Computed properties of MgMoO3 (Cmcm)

This crystal was modelled from CaMoO3 (Cmcm; itself made from CaIrO3 by substitution) by replacing Ca by Mg.

Structure relaxed by PBEsol in the program VASP. Relaxed separately: the machine-learned potential MACE-MPA-0.

Computing times, on virtual CPUs of a shared server
Method | k-points | One run
PBEsol (VASP) | 11×11×4 | 2.2 min on 4 CPUs
LAK (VASP) | 11×11×4 | 3 min on 12 CPUs
MACE-MPA-0 | n/a | under 1 s on 1 CPU
One run is the wall time to compute the 10-atom cell from scratch, at fixed geometry with those k-points, plus any analysis of its bands, orbitals and charges, which differs between methods.

A machine-learned potential finds that this structure, once disturbed, distorts and gains at least 94 meV per atom. The density of states is a broadened average over interpolated bands, and can be 20% or more from the value at the Fermi level itself.

data_MgMoO3
_symmetry_space_group_name_H-M 'Cmcm'
_symmetry_Int_Tables_number 63
_cell_length_a 2.73
_cell_length_b 9.793
_cell_length_c 7.299
_cell_angle_alpha 90
_cell_angle_beta 90
_cell_angle_gamma 90
loop_
_atom_site_label
_atom_site_fract_x
_atom_site_fract_y
_atom_site_fract_z
O1 0 0.1433 0.0761
O2 0 0.4135 0.25
Mg1 0 0.2492 0.75
Mo1 0 0.5 0

At 0 K, MACE-MPA-0 finds it unstable, with imaginary vibration at the zone centre (down to 191i cm⁻¹).

Property | PBEsol | MACE-MPA-0
Formation energy (eV/atom) | −2.181 | n/a
Volume per atom (Å³) | 9.76 | 10.84
Density of states at E_F (states/eV per atom) | 0.59 | n/a

It has no band gap in PBEsol, and the states at the Fermi level are mainly Mo d and O p.